Hexagonal LiBaPdH3 from first principles

LiBaPdH3 was derived from NaBaPdH3 (P63/mmc) by replacing Na by Li.

The geometry is from PBE (VASP, 520 eV cutoff) under symmetry constraints. Single-point runs followed with the hybrid HSE06@PBE (GPAW). Values from the machine-learned potential MACE-MPA-0 and WC (GPAW) follow a separate relaxation.

Computing times, on virtual CPUs of a shared server
Method | k-points | One run
PBE (VASP) | 5×5×4 | not given
WC (GPAW) | 5×5×4 | 73 s on 2 CPUs
HSE06@PBE (GPAW) | 3×3×2 | 74 s on 2 CPUs
MACE-MPA-0 | n/a | under 1 s on 1 CPU
One run is the wall time to compute the 12-atom cell from scratch, at fixed geometry with those k-points, plus any analysis of its bands, orbitals and charges, which differs between methods.

The HSE06@PBE k-mesh misses a band edge, which was reached by a step of 0.40 eV along the PBE bands. In PBE, the conduction edge lies off the points of symmetry and was only roughly located, which at times puts the electron mass 10% or more off.

Property | Method and value
Band gap (eV) | PBE gives 1.28, HSE06@PBE gives 2.29, WC gives 1.23
Formation energy (eV/atom) | PBE gives −0.441, MACE-MPA-0 gives −0.469, WC gives −0.489
Volume per atom (Å³) | PBE gives 14.97, MACE-MPA-0 gives 14.77, WC gives 14.24
Mean static permittivity | PBE gives 15.5
Bulk modulus (GPa) | PBE gives 39, MACE-MPA-0 gives 44
Harmonic-mean electron mass (m_e) | PBE gives 0.412, WC gives 0.381
Harmonic-mean hole mass (m_e) | PBE gives 0.48, WC gives 0.44
Long-wavelength refractive index | PBE gives 2.58
Shear modulus (GPa) | PBE gives 17, MACE-MPA-0 gives 16

In PBE the gap is indirect. mBJ in the program VASP has no result, as it failed a test of convergence.

At 0 K, PBE finds no imaginary vibration at the zone centre.

data_LiBaPdH3
_symmetry_space_group_name_H-M 'P63/mmc'
_symmetry_Int_Tables_number 194
_cell_length_a 5.888
_cell_length_b 5.888
_cell_length_c 5.982
_cell_angle_alpha 90
_cell_angle_beta 90
_cell_angle_gamma 120
loop_
_atom_site_label
_atom_site_fract_x
_atom_site_fract_y
_atom_site_fract_z
H1 0.1598 0.3195 0.25
Li1 0 0 0
Pd1 0.3333 0.6667 0.25
Ba1 0.6667 0.3333 0.25